Relaxed structures: Sn2S2SeTe

In Sn2S2SeTe, one S atom in 12 (site 3 of 4) was replaced by P, As or Br. All runs used one cell of 36 atoms, in which the atoms and the lattice relaxed.

P substituting for S (site 3 of 4) in Sn2S2SeTe (P3m1), 1 in 12, relaxed in PBE+D3(BJ):
{"group": "P31m", "cell": {"a": 6.559, "c": 24.145}, "sites": [["P", "1a", 0, 0, 0.6439], ["S", "1a", 0, 0, 0.1148], ["S", "2b", "1/3", "2/3", 0.1147], ["S", "2b", "1/3", "2/3", 0.6401], ["S", "3c", 0, 0.3323, 0.7499], ["S", "3c", 0, 0.3334, 0.9947], ["Se", "3c", 0, 0.6666, 0.8766], ["Se", "3c", 0, 0.6689, 0.3806], ["Sn", "1a", 0, 0, 0.3127], ["Sn", "1a", 0, 0, 0.8105], ["Sn", "2b", "1/3", "2/3", 0.3135], ["Sn", "2b", "1/3", "2/3", 0.8103], ["Sn", "3c", 0, 0.6667, 0.0542], ["Sn", "3c", 0, 0.6724, 0.5836], ["Te", "3c", 0, 0.3347, 0.232], ["Te", "3c", 0, 0.3416, 0.4988]]}

As substituting for S (site 3 of 4) in Sn2S2SeTe (P3m1), 1 in 12, relaxed in PBE+D3(BJ):
{"group": "P31m", "cell": {"a": 6.572, "c": 24.158}, "sites": [["As", "1a", 0, 0, 0.6475], ["S", "1a", 0, 0, 0.1148], ["S", "2b", "1/3", "2/3", 0.1147], ["S", "2b", "1/3", "2/3", 0.6394], ["S", "3c", 0, 0.3316, 0.7507], ["S", "3c", 0, 0.3334, 0.9949], ["Se", "3c", 0, 0.6659, 0.8772], ["Se", "3c", 0, 0.6692, 0.3801], ["Sn", "1a", 0, 0, 0.3122], ["Sn", "1a", 0, 0, 0.8118], ["Sn", "2b", "1/3", "2/3", 0.3132], ["Sn", "2b", "1/3", "2/3", 0.8109], ["Sn", "3c", 0, 0.6667, 0.0544], ["Sn", "3c", 0, 0.6673, 0.5824], ["Te", "3c", 0, 0.335, 0.2318], ["Te", "3c", 0, 0.3413, 0.4978]]}

Br substituting for S (site 3 of 4) in Sn2S2SeTe (P3m1), 1 in 12, relaxed in PBE+D3(BJ):
{"group": "P31m", "cell": {"a": 6.632, "c": 24.222}, "sites": [["Br", "1a", 0, 0, 0.6444], ["S", "1a", 0, 0, 0.1163], ["S", "2b", "1/3", "2/3", 0.1163], ["S", "2b", "1/3", "2/3", 0.6346], ["S", "3c", 0, 0.3334, 0.9978], ["S", "3c", 0, 0.3348, 0.7566], ["Se", "3c", 0, 0.6641, 0.3773], ["Se", "3c", 0, 0.6671, 0.8814], ["Sn", "1a", 0, 0, 0.3112], ["Sn", "1a", 0, 0, 0.816], ["Sn", "2b", "1/3", "2/3", 0.3102], ["Sn", "2b", "1/3", "2/3", 0.8161], ["Sn", "3c", 0, 0.6475, 0.5723], ["Sn", "3c", 0, 0.6666, 0.0566], ["Te", "3c", 0, 0.3257, 0.4957], ["Te", "3c", 0, 0.332, 0.2315]]}
